Relaxed structures: Au3SnP7

In Au3SnP7, one P atom in 28 (site 3 of 4) was replaced by Sb or Te. All runs used one cell of 44 atoms, in which the atoms and the lattice relaxed.

Au3SnP7 (P21/m), relaxed in r2SCAN:
{"group": "P2_1/m", "cell": {"a": 6.331, "b": 11.061, "c": 6.45, "beta": 108.72}, "sites": [["Au", "2e", 0.0715, 0.25, 0.3156], ["Au", "4f", 0.3147, 0.5999, 0.6884], ["P", "2e", 0.2635, 0.25, 0.7145], ["P", "4f", 0.1654, 0.0788, 0.8336], ["P", "4f", 0.2003, 0.5881, 0.291], ["P", "4f", 0.2811, 0.0917, 0.195], ["Sn", "2e", 0.3099, 0.75, 0.0417]]}

Au3SnP7 (P21/m), relaxed in PBEsol:
{"group": "P2_1/m", "cell": {"a": 6.284, "b": 10.954, "c": 6.424, "beta": 108.75}, "sites": [["Au", "2e", 0.0713, 0.25, 0.316], ["Au", "4f", 0.3132, 0.6, 0.6888], ["P", "2e", 0.2619, 0.25, 0.7116], ["P", "4f", 0.166, 0.077, 0.8333], ["P", "4f", 0.2021, 0.5884, 0.2939], ["P", "4f", 0.2824, 0.0932, 0.1958], ["Sn", "2e", 0.3118, 0.75, 0.0437]]}

Au3SnP7 (P21/m), relaxed in HSE06:
{"group": "P2_1/m", "cell": {"a": 6.33, "b": 11.025, "c": 6.451, "beta": 108.84}, "sites": [["Au", "2e", 0.0742, 0.25, 0.3179], ["Au", "4f", 0.3146, 0.5994, 0.6871], ["P", "2e", 0.264, 0.25, 0.7172], ["P", "4f", 0.1649, 0.0789, 0.8354], ["P", "4f", 0.1995, 0.5888, 0.2892], ["P", "4f", 0.2804, 0.0913, 0.1948], ["Sn", "2e", 0.3092, 0.75, 0.0423]]}

Au3SnP7 (P21/m), relaxed in PBEsol0:
{"group": "P2_1/m", "cell": {"a": 6.268, "b": 10.912, "c": 6.388, "beta": 108.78}, "sites": [["Au", "2e", 0.0728, 0.25, 0.3158], ["Au", "4f", 0.3138, 0.6011, 0.6887], ["P", "2e", 0.2644, 0.25, 0.7142], ["P", "4f", 0.1658, 0.0781, 0.8343], ["P", "4f", 0.2, 0.5887, 0.2916], ["P", "4f", 0.2815, 0.092, 0.1951], ["Sn", "2e", 0.3097, 0.75, 0.0451]]}

Sb substituting for P (site 3 of 4) in Au3SnP7 (P21/m), 1 in 28, relaxed in r2SCAN:
44
Lattice="-4.2712 0.0029 -6.1494 8.4374 0.0171 -6.1439 -0.0122 -11.1387 0.0136" pbc="T T T"
P 1.862 -8.316 -10.522
P 4.842 -6.535 -10.532
Sb 4.963 -10.066 -10.376
Au 3.925 -2.795 -10.342
Au 2.286 -8.346 -8.056
Au 4.725 -6.66 -8.072
P 1.432 -4.572 -7.953
P 4.341 -2.758 -7.895
P 1.387 -0.974 -7.921
Au 4.684 -10.071 -7.77
P 0.726 -6.561 -7.358
P 0.679 -10.107 -7.334
P 7.055 -10.103 -7.294
P 7.043 -6.576 -7.341
P 3.491 -4.675 -7.193
P 3.435 -0.895 -7.117
Sn 0.197 -2.801 -6.407
Sn 6.545 -2.762 -6.398
Sn -2.315 -8.223 -6.026
Sn 3.932 -8.309 -5.832
P 0.651 -10.24 -5.119
P 6.921 -10.241 -5.105
P 0.692 -6.413 -5.143
P 7.042 -6.442 -5.125
P 3.479 -4.522 -4.981
P -2.817 -1.203 -5.01
P -2.909 -4.548 -4.94
P 3.424 -1.016 -4.911
P -0.182 -8.305 -4.425
P 2.741 -6.494 -4.37
P 2.705 -10.147 -4.339
Au -0.579 -4.477 -4.228
Au 5.788 -4.446 -4.24
Au 1.877 -2.803 -4.222
Au -0.524 -1.163 -4.21
Au 5.755 -1.143 -4.204
Au 0.158 -8.344 -1.98
Au 2.678 -6.549 -1.957
Au 2.632 -10.051 -1.923
P -0.689 -4.593 -1.785
P 2.27 -2.81 -1.785
P -0.661 -0.982 -1.771
P 1.373 -4.67 -1.01
P 1.413 -0.918 -1.033

Sb substituting for P (site 3 of 4) in Au3SnP7 (P21/m), 1 in 28, relaxed in PBEsol:
44
Lattice="-4.2295 0.0022 -6.12 8.3778 0.015 -6.1303 -0.011 -11.026 0.0116" pbc="T T T"
P 1.866 -8.238 -10.462
P 4.825 -6.48 -10.475
Sb 4.952 -9.964 -10.329
Au 3.905 -2.769 -10.301
Au 2.278 -8.267 -8.033
Au 4.685 -6.609 -8.044
P 1.423 -4.525 -7.946
P 4.313 -2.734 -7.889
P 1.379 -0.97 -7.912
Au 4.65 -9.957 -7.737
P 0.677 -9.99 -7.314
P 7.006 -9.982 -7.279
P 0.719 -6.514 -7.337
P 6.991 -6.531 -7.328
P 3.477 -4.653 -7.176
P 3.42 -0.875 -7.094
Sn 0.193 -2.775 -6.395
Sn 6.494 -2.735 -6.394
Sn -2.272 -8.135 -5.987
Sn 3.91 -8.219 -5.794
P 0.651 -10.16 -5.1
P 6.872 -10.162 -5.093
P 6.991 -6.364 -5.113
P 0.683 -6.329 -5.124
P 3.466 -4.457 -4.968
P -2.781 -1.215 -4.988
P -2.874 -4.486 -4.909
P 3.412 -1.026 -4.89
P -0.169 -8.225 -4.387
P 2.697 -10.044 -4.308
P 2.724 -6.423 -4.341
Au -0.559 -4.425 -4.212
Au 5.761 -4.413 -4.238
Au 1.863 -2.777 -4.207
Au -0.498 -1.123 -4.201
Au 5.729 -1.126 -4.2
Au 0.174 -8.259 -1.972
Au 2.643 -6.489 -1.953
Au 2.598 -9.958 -1.911
P -0.689 -4.544 -1.796
P 2.249 -2.78 -1.802
P -0.663 -0.971 -1.786
P 1.364 -4.636 -1.008
P 1.404 -0.888 -1.037

Sb substituting for P (site 3 of 4) in Au3SnP7 (P21/m), 1 in 28, relaxed in HSE06:
44
Lattice="-4.2658 0.0036 -6.1416 8.446 0.0181 -6.1495 -0.0125 -11.102 0.0152" pbc="T T T"
P 1.874 -8.285 -10.535
P 4.853 -6.518 -10.542
Sb 4.963 -10.028 -10.383
Au 3.95 -2.783 -10.325
Au 2.277 -8.318 -8.071
Au 4.739 -6.63 -8.083
P 1.44 -4.548 -7.938
P 4.349 -2.749 -7.878
P 1.403 -0.976 -7.909
Au 4.696 -10.032 -7.779
P 0.736 -6.534 -7.351
P 0.692 -10.079 -7.328
P 7.067 -10.073 -7.301
P 7.057 -6.546 -7.343
P 3.491 -4.657 -7.18
P 3.442 -0.891 -7.108
Sn 0.208 -2.788 -6.408
Sn 6.561 -2.753 -6.404
Sn -2.314 -8.197 -6.005
Sn 3.932 -8.285 -5.827
P 0.666 -10.205 -5.127
P 6.933 -10.203 -5.123
P 0.704 -6.393 -5.15
P 7.057 -6.42 -5.141
P 3.48 -4.513 -4.981
P -2.816 -1.192 -5.002
P -2.908 -4.535 -4.937
P 3.427 -1.008 -4.915
P -0.174 -8.278 -4.436
P 2.743 -6.481 -4.38
P 2.71 -10.107 -4.348
Au -0.579 -4.464 -4.217
Au 5.792 -4.441 -4.235
Au 1.895 -2.794 -4.208
Au -0.521 -1.14 -4.201
Au 5.757 -1.126 -4.202
Au 0.148 -8.315 -1.989
Au 2.68 -6.538 -1.963
Au 2.638 -10.03 -1.927
P -0.682 -4.569 -1.771
P 2.269 -2.8 -1.769
P -0.659 -0.985 -1.759
P 1.37 -4.655 -1.001
P 1.406 -0.916 -1.023

Sb substituting for P (site 3 of 4) in Au3SnP7 (P21/m), 1 in 28, relaxed in PBEsol0:
44
Lattice="-4.2258 0.0016 -6.0838 8.3652 0.0157 -6.0905 -0.0122 -10.981 0.0113" pbc="T T T"
P 1.85 -8.2 -10.421
P 4.807 -6.452 -10.428
Sb 4.913 -9.931 -10.279
Au 3.907 -2.757 -10.238
Au 2.258 -8.231 -7.986
Au 4.683 -6.578 -7.999
P 1.422 -4.5 -7.876
P 4.314 -2.723 -7.82
P 1.387 -0.97 -7.847
Au 4.645 -9.904 -7.704
P 0.678 -9.964 -7.266
P 0.717 -6.474 -7.287
P 6.984 -6.485 -7.278
P 6.997 -9.954 -7.24
P 3.461 -4.62 -7.12
P 3.413 -0.877 -7.046
Sn 0.207 -2.759 -6.359
Sn 6.499 -2.724 -6.356
Sn -2.293 -8.111 -5.927
Sn 3.892 -8.195 -5.76
P 0.655 -10.105 -5.076
P 6.862 -10.104 -5.074
P 0.688 -6.317 -5.098
P 6.985 -6.346 -5.088
P -2.784 -1.191 -4.958
P -2.873 -4.48 -4.888
P 3.453 -4.459 -4.934
P 3.401 -1.007 -4.865
P -0.179 -8.191 -4.378
P 2.686 -9.998 -4.297
P 2.714 -6.413 -4.329
Au -0.563 -4.398 -4.184
Au 5.745 -4.385 -4.205
Au 1.873 -2.766 -4.18
Au -0.506 -1.132 -4.173
Au 5.711 -1.128 -4.171
Au 0.163 -8.222 -1.956
Au 2.6 -9.895 -1.902
Au 2.638 -6.498 -1.941
P -0.676 -4.517 -1.768
P 2.257 -2.769 -1.768
P -0.655 -0.974 -1.758
P 1.364 -4.613 -0.998
P 1.398 -0.894 -1.024

Te substituting for P (site 3 of 4) in Au3SnP7 (P21/m), 1 in 28, relaxed in r2SCAN:
44
Lattice="-4.2555 0.0039 -6.1582 8.4387 0.0231 -6.1756 -0.0165 -11.173 0.0184" pbc="T T T"
P 2.793 -6.456 -11.301
P 4.862 -6.55 -10.56
P 1.89 -8.329 -10.535
Te 4.988 -10.084 -10.441
Au 3.93 -2.798 -10.374
Au 2.308 -8.384 -8.078
Au 4.728 -6.682 -8.094
P 1.435 -4.592 -7.974
P 4.339 -2.773 -7.927
P 1.378 -0.975 -7.94
Au 4.679 -10.15 -7.754
P 0.75 -6.591 -7.365
P 7.048 -6.609 -7.36
P 0.685 -10.133 -7.343
P 7.063 -10.13 -7.321
P 3.493 -4.685 -7.22
P 3.423 -0.924 -7.142
Sn 0.201 -2.816 -6.412
Sn 6.54 -2.783 -6.422
Sn -2.253 -8.159 -6.125
Sn 3.931 -8.318 -5.847
P 0.667 -10.27 -5.125
P 6.893 -10.282 -5.133
P 0.7 -6.436 -5.144
P 3.479 -4.508 -5.011
P -2.805 -1.23 -5.022
P -2.899 -4.555 -4.945
P 3.432 -1.026 -4.933
P -0.167 -8.338 -4.422
P 2.757 -6.482 -4.39
P 2.722 -10.18 -4.35
Au 5.788 -4.474 -4.257
Au -0.567 -4.499 -4.231
Au 1.864 -2.799 -4.225
Au 5.761 -1.159 -4.223
Au -0.511 -1.123 -4.217
Au 0.16 -8.377 -1.986
Au 2.704 -6.449 -1.985
Au 2.612 -10.101 -1.922
P -0.705 -4.624 -1.788
P 2.257 -2.815 -1.79
P -0.671 -0.991 -1.772
P 1.351 -4.666 -1.01
P 1.402 -0.92 -1.048

Te substituting for P (site 3 of 4) in Au3SnP7 (P21/m), 1 in 28, relaxed in PBEsol:
44
Lattice="-4.2155 0.007 -6.1298 8.3714 0.021 -6.1555 -0.0119 -11.0615 0.021" pbc="T T T"
P 2.779 -6.375 -11.252
P 1.887 -8.247 -10.472
P 4.84 -6.494 -10.495
Te 4.962 -9.978 -10.381
Au 3.904 -2.769 -10.328
Au 4.683 -6.622 -8.059
Au 2.294 -8.302 -8.049
P 1.415 -4.541 -7.961
P 4.306 -2.749 -7.915
P 1.365 -0.97 -7.926
Au 4.649 -10.036 -7.725
P 0.685 -10.015 -7.316
P 7.019 -10.007 -7.303
P 6.991 -6.56 -7.339
P 0.733 -6.542 -7.344
P 3.47 -4.662 -7.198
P 3.403 -0.902 -7.114
Sn 0.193 -2.786 -6.394
Sn 6.482 -2.753 -6.409
Sn -2.209 -8.077 -6.062
Sn 3.91 -8.231 -5.809
P 0.667 -10.187 -5.099
P 6.835 -10.201 -5.117
P 0.688 -6.353 -5.124
P 3.462 -4.445 -4.992
P -2.773 -1.237 -5
P -2.863 -4.492 -4.915
P 3.412 -1.031 -4.905
P -0.155 -8.257 -4.377
P 2.738 -6.417 -4.361
P 2.714 -10.071 -4.312
Au -0.549 -4.447 -4.21
Au 5.755 -4.436 -4.245
Au 1.852 -2.773 -4.206
Au -0.494 -1.089 -4.203
Au 5.727 -1.135 -4.21
Au 0.19 -8.284 -1.968
Au 2.656 -6.422 -1.983
Au 2.588 -10.002 -1.907
P -0.704 -4.57 -1.796
P 2.24 -2.787 -1.801
P -0.671 -0.982 -1.787
P 1.344 -4.635 -1.006
P 1.393 -0.891 -1.049

Te substituting for P (site 3 of 4) in Au3SnP7 (P21/m), 1 in 28, relaxed in HSE06:
44
Lattice="-4.246 0.0069 -6.157 8.434 0.0231 -6.1842 -0.0138 -11.1335 0.0222" pbc="T T T"
P 2.807 -6.431 -11.319
P 1.9 -8.294 -10.556
P 4.866 -6.526 -10.573
Te 4.985 -10.048 -10.458
Au 3.938 -2.787 -10.369
Au 2.298 -8.352 -8.094
Au 4.731 -6.645 -8.107
P 1.431 -4.569 -7.964
P 4.336 -2.765 -7.92
P 1.385 -0.975 -7.931
Au 4.686 -10.117 -7.778
P 0.744 -6.566 -7.364
P 7.054 -6.579 -7.367
P 0.695 -10.096 -7.339
P 7.074 -10.088 -7.333
P 3.481 -4.665 -7.213
P 3.422 -0.923 -7.137
Sn 0.215 -2.802 -6.413
Sn 6.546 -2.772 -6.435
Sn -2.25 -8.127 -6.095
Sn 3.925 -8.293 -5.848
P 6.904 -10.235 -5.155
P 0.705 -6.419 -5.156
P 0.68 -10.225 -5.134
P 3.475 -4.498 -5.019
P -2.801 -1.225 -5.018
P -2.896 -4.533 -4.947
P 3.431 -1.017 -4.944
P 2.727 -10.138 -4.362
P -0.164 -8.31 -4.424
P 2.753 -6.468 -4.409
Au 5.782 -4.474 -4.252
Au -0.566 -4.489 -4.222
Au 1.886 -2.789 -4.214
Au -0.504 -1.092 -4.206
Au 5.756 -1.141 -4.22
Au 0.177 -8.338 -1.986
Au 2.685 -6.466 -2.004
Au 2.618 -10.064 -1.93
P -0.693 -4.598 -1.775
P 2.259 -2.803 -1.771
P -0.664 -0.989 -1.759
P 1.353 -4.653 -0.999
P 1.399 -0.915 -1.033
